Crystal record: Co4C (Pm-3m)

The starting structure is that of Mn4N (Pm-3m), with Mn replaced by Co and N replaced by C.

Method
Structure relaxed by PBE in the program VASP. Relaxed separately: the machine-learned potential PET-OMat-S and LDA (our DFT code).

Computing times, on virtual CPUs of a shared Intel Xeon (Granite Rapids) server
Method | k-points | One run
PBE (VASP) | 10×10×10 | not given
LDA (our DFT code) | 10×10×10 | 27 s on 1 CPU
PET-OMat-S | n/a | under 1 s on 1 CPU
One run is the wall time to compute the 5-atom cell from scratch, at fixed geometry with those k-points, plus any analysis of its bands, orbitals and charges, which differs between methods.

The density of states is a broadened average over interpolated bands, and can be 20% or more from the value at the Fermi level itself. The formation energy's elemental references include diamond-cubic C. Bulk Co4C was computed with parallel spins. At its relaxed geometry under PBE, the lower of two antiparallel starts ends about 50 meV per magnetic atom higher, and no other order was tried.

Structure
The crystal is cubic (Pm-3m). Its primitive cell in extended XYZ format, in Å:
5
Lattice="3.728 0 0 0 3.728 0 0 0 3.728" pbc="T T T"
C 1.864 1.864 1.864
Co 0 0 0
Co 1.864 1.864 0
Co 1.864 0 1.864
Co 0 1.864 1.864

Stability
At 0 K, PET-OMat-S finds it unstable, with imaginary vibration in a supercell of 40 atoms (down to 34i cm⁻¹). In PBE it is unstable against its elements.

Properties
Property | PBE | PET-OMat-S | LDA
Formation energy (eV/atom) | 0.190 | 0.187 | n/a
Spin moment per atom (μB) | 1.20 | n/a | 0.86
Volume per atom (Å³) | 10.36 | 10.25 | n/a
Bulk modulus (GPa) | n/a | 216 | n/a
Density of states within 0.4 eV of E_F (states/eV per atom) | 1.33 | n/a | 1.36

It has no band gap in PBE, and the states at the Fermi level are mainly Co d. r2SCAN in our DFT code has no result, as its electronic state failed the program's own checks.